Crystal record: ZrTa7C4 (Pm)

ZrTa7C4 was derived from Nb2C (Pnma) by replacing 87.5% of the Nb by Ta in an ordered pattern, then replacing Nb by Zr.

Method
Our DFT code relaxed the cell in r2SCAN, with our DFT code's soft PAW datasets, plane waves to 500 eV, Gaussian smearing of 0.1 eV. A copy was also relaxed with the hybrid HSE06 (our DFT code) and PBEsol (our DFT code).

Computing times, on virtual CPUs of a shared AMD EPYC server
Method | k-points | One run
r2SCAN (our DFT code) | 3×11×7 | 2.8 min on 1 CPU
r2SCAN (VASP) | 3×11×7 | not given
PBEsol (our DFT code) | 3×11×7 | 82 s on 1 CPU
SCAN (VASP) | 3×11×7 | not given
v2-sregTM (VASP) | 3×11×7 | not given
HSEsol (our DFT code) | 3×10×7 | 96 s on 6 CPUs
HSE06 (our DFT code) | 3×10×7 | 98 s on 6 CPUs
One run is the wall time to compute the 12-atom cell from scratch, at fixed geometry with those k-points, plus any analysis of its bands, orbitals and charges, which differs between methods.

The formation energy's elemental references include diamond-cubic C. HSE06 tends to make a metal's bands too wide and its moments too large, so a GGA is often nearer to measurement. The density of states is a broadened average over interpolated bands, and can be 20% or more from the value at the Fermi level itself.

Structure
The crystal is monoclinic (Pm). Its primitive cell in extended XYZ format, in Å:
12
Lattice="10.953 0 0.0001 0 3.1095 0 -0.0001 0 4.9878" pbc="T T T"
C 4.073 0.777 2.463
C 6.874 2.332 2.555
C 1.339 2.332 4.966
C 9.611 0.777 0.05
Ta 0.494 0.777 1.257
Ta 10.467 2.332 3.764
Ta 4.977 2.332 3.668
Ta 2.228 0.777 3.71
Ta 8.744 2.332 1.327
Ta 3.196 2.332 1.213
Ta 7.751 0.777 3.769
Zr 5.964 0.777 1.184

Properties
Formation energy (eV/atom): r2SCAN gives −0.691, HSE06 gives −0.741, PBEsol gives −0.631
Volume per atom (Å³): r2SCAN gives 14.16, HSE06 gives 14.08, PBEsol gives 13.92
Density of states within 0.4 eV of E_F (states/eV per atom): r2SCAN gives 0.41, HSE06 gives 0.29, PBEsol gives 0.49

It has no band gap in r2SCAN, and the states at the Fermi level are mainly Ta d. It has none in HSEsol or HSE06 either.

Stability
At 0 K, the machine-learned potential PET-MAD-S 1.6 finds no imaginary vibration in a supercell of 48 atoms.